Relaxed structures: CoF3

In CoF3, every Co atom was replaced by Mn or Ni. Each began in the structure of CoF3, and the atoms and the lattice relaxed within its symmetry.

CoF3 (R-3c), spin-polarized, relaxed in r2SCAN (doubtful):
{"group": "R-3c", "cell": {"a": 5.002, "c": 12.983}, "sites": [["Co", "6b", 0, 0, 0], ["F", "18e", 0, 0.3718, 0.25]]}

CoF3 (R-3c), spin-polarized, relaxed in r2SCAN+rVV10:
{"group": "R-3c", "cell": {"a": 4.903, "c": 13.0}, "sites": [["Co", "6b", 0, 0, 0], ["F", "18e", 0, 0.3589, 0.75]]}

MnF3 (Pm-3m), spin-polarized, unstable to distortion according to a learned potential, relaxed in r2SCAN:
{"group": "Pm-3m", "cell": {"a": 3.825}, "sites": [["F", "3d", 0, 0, 0.5], ["Mn", "1a", 0, 0, 0]]}

MnF3 (Pm-3m), spin-polarized, unstable to distortion according to a learned potential, relaxed in r2SCAN+rVV10:
{"group": "Pm-3m", "cell": {"a": 3.816}, "sites": [["F", "3d", 0, 0, 0.5], ["Mn", "1a", 0, 0, 0]]}

NiF3 (R-3c), spin-polarized, relaxed in r2SCAN+rVV10:
{"group": "R-3c", "cell": {"a": 4.72, "c": 12.879}, "sites": [["F", "18e", 0, 0.3609, 0.75], ["Ni", "6b", 0, 0, 0]]}

NiF3 (R-3c), spin-polarized, relaxed in HISS:
{"group": "R-3c", "cell": {"a": 4.958, "c": 12.804}, "sites": [["F", "18e", 0, 0.4008, 0.25], ["Ni", "6b", 0, 0, 0]]}

MnF3 (R-3c), held on the lattice of CoF3, spin-polarized, relaxed in r2SCAN:
{"group": "R-3c", "cell": {"a": 5.002, "c": 12.983}, "sites": [["F", "18e", 0, 0.3783, 0.75], ["Mn", "6b", 0, 0, 0]]}

MnF3 (R-3c), held on the lattice of CoF3, spin-polarized, relaxed in PBEsol:
{"group": "R-3c", "cell": {"a": 4.907, "c": 12.867}, "sites": [["F", "18e", 0, 0.3652, 0.25], ["Mn", "6b", 0, 0, 0]]}

MnF3 (R-3c), held on the lattice of CoF3, spin-polarized, relaxed in r2SCAN+rVV10:
{"group": "R-3c", "cell": {"a": 4.903, "c": 13.0}, "sites": [["F", "18e", 0, 0.3644, 0.25], ["Mn", "6b", 0, 0, 0]]}
